Computed properties of TaZr2TiO8 (C2/m)

This crystal was modelled from HfZr2TiO8 (C2/m; itself made from TiO2 by substitution) by replacing Hf by Ta.

Method
PBEsol: plane-wave DFT (Quantum ESPRESSO), gave the structure
MACE-MPA-0: machine-learned potential, relaxed for itself
r2SCAN: meta-GGA DFT (VASP), at the PBEsol geometry

Computing times, on virtual CPUs of a shared server
Method | k-points | One run
PBEsol (Quantum ESPRESSO) | 6×6×7 | 3.5 min on 16 CPUs
r2SCAN (VASP) | 6×6×7 | not given
MACE-MPA-0 | n/a | under 1 s on 1 CPU
One run is the wall time to compute the 12-atom cell from scratch, at fixed geometry with those k-points, plus any analysis of its bands, orbitals and charges, which differs between methods.

The density of states is a broadened average over interpolated bands, and can be 20% or more from the value at the Fermi level itself. The orbitals' densities at the program's own Fermi level add up to more than the PBEsol density of states. Two such values in three are over 10% too low, and some by half. The spins were started parallel, and another order may lie lower.

Structure
The crystal is monoclinic (C2/m). Its primitive cell in POSCAR format:
TaZr2TiO8
1.0
4.7802 -3.1452 0.0308
4.7802 3.1452 0.0308
0.031 0 4.7771
O Ti Zr Ta
8 1 2 1
Direct
0.1637 0.6466 0.3083
0.6501 0.6501 0.2052
0.3499 0.3499 0.7948
0.3534 0.8363 0.6917
0.6466 0.1637 0.3083
0.1479 0.1479 0.202
0.8521 0.8521 0.798
0.8363 0.3534 0.6917
0 0 0.5
0.5 0 0
0 0.5 0
0.5 0.5 0.5

Stability
At 0 K, MACE-MPA-0 finds no imaginary vibration in a supercell of 24 atoms.

Properties
Band gap (eV): PBEsol gives 0.00, r2SCAN gives 0.12
Formation energy (eV/atom): PBEsol gives −3.180, MACE-MPA-0 gives −3.247
Spin moment per atom (μB): PBEsol gives 0.08, r2SCAN gives 0.08
Volume per atom (Å³): PBEsol gives 11.97, MACE-MPA-0 gives 12.39
Bulk modulus (GPa): MACE-MPA-0 gives 199
Density of states within 0.4 eV of E_F (states/eV per atom): PBEsol gives 0.30

It has no band gap in PBEsol, and the states at the Fermi level are mainly Ti d.